Relaxed structures: Ba5Ga2Al3Sn

One point defect at a time was put into Ba5Ga2Al3Sn: Sn vacancy; Ga-on-Sn antisite. The perfect cell has 44 atoms. Its lattice was held, and the atoms relaxed.

A neutral Sn vacancy in Ba5Ga2Al3Sn (P-6m2), 44-atom cell, relaxed in r2SCAN:
{"group": "P-6m2", "cell": {"a": 11.977, "c": 11.197}, "sites": [["Al", "3k", 0.1577, 0.5788, 0.5], ["Al", "3k", 0.1606, 0.0803, 0.5], ["Al", "6m", 0.4213, 0.0813, 0.5], ["Ba", "1c", "1/3", "2/3", 0], ["Ba", "2g", 0, 0, 0.2001], ["Ba", "2i", "2/3", "1/3", 0.3231], ["Ba", "3j", 0.3408, 0.1704, 0], ["Ba", "6n", 0.0162, 0.5081, 0.2127], ["Ba", "6n", 0.165, 0.3299, 0.326], ["Ga", "2h", "1/3", "2/3", 0.3243], ["Ga", "6n", 0.3368, 0.1684, 0.3201], ["Sn", "3j", 0.1656, 0.3313, 0]]}

A neutral Sn vacancy in Ba5Ga2Al3Sn (P-6m2), 44-atom cell, relaxed in PBEsol:
{"group": "P-6m2", "cell": {"a": 11.82, "c": 10.966}, "sites": [["Al", "3k", 0.2531, 0.5062, 0.5], ["Al", "3k", 0.4916, 0.2458, 0.5], ["Al", "6m", 0.2517, 0.0065, 0.5], ["Ba", "1e", "2/3", "1/3", 0], ["Ba", "2g", 0, 0, 0.3212], ["Ba", "2h", "1/3", "2/3", 0.1991], ["Ba", "3j", 0.1615, 0.3229, 0], ["Ba", "6n", 0.0033, 0.5017, 0.3255], ["Ba", "6n", 0.3505, 0.1752, 0.2111], ["Ga", "2i", "2/3", "1/3", 0.3194], ["Ga", "6n", 0.1653, 0.3306, 0.3156], ["Sn", "3j", 0.0025, 0.5012, 0]]}

A neutral Ga-on-Sn antisite in Ba5Ga2Al3Sn (P-6m2), 44-atom cell, relaxed in r2SCAN:
{"group": "P-6m2", "cell": {"a": 11.977, "c": 11.197}, "sites": [["Al", "3k", 0.1589, 0.0794, 0.5], ["Al", "3k", 0.1597, 0.5799, 0.5], ["Al", "6m", 0.4206, 0.0792, 0.5], ["Ba", "1c", "1/3", "2/3", 0], ["Ba", "2g", 0, 0, 0.1967], ["Ba", "2i", "2/3", "1/3", 0.3254], ["Ba", "3j", 0.3428, 0.1714, 0], ["Ba", "6n", 0.0034, 0.5017, 0.2027], ["Ba", "6n", 0.1663, 0.3326, 0.3267], ["Ga", "1e", "2/3", "1/3", 0], ["Ga", "2h", "1/3", "2/3", 0.3224], ["Ga", "6n", 0.3344, 0.1672, 0.3234], ["Sn", "3j", 0.1653, 0.3307, 0]]}

A neutral Ga-on-Sn antisite in Ba5Ga2Al3Sn (P-6m2), 44-atom cell, relaxed in PBEsol:
{"group": "P-6m2", "cell": {"a": 11.82, "c": 10.966}, "sites": [["Al", "3k", 0.2538, 0.5076, 0.5], ["Al", "3k", 0.4931, 0.2465, 0.5], ["Al", "6m", 0.254, 0.0078, 0.5], ["Ba", "1e", "2/3", "1/3", 0], ["Ba", "2g", 0, 0, 0.3257], ["Ba", "2h", "1/3", "2/3", 0.1973], ["Ba", "3j", 0.1621, 0.3242, 0], ["Ba", "6n", 0.0007, 0.5003, 0.3267], ["Ba", "6n", 0.3372, 0.1686, 0.2028], ["Ga", "1a", 0, 0, 0], ["Ga", "2i", "2/3", "1/3", 0.3173], ["Ga", "6n", 0.1662, 0.3323, 0.3182], ["Sn", "3j", 0.0029, 0.5014, 0]]}
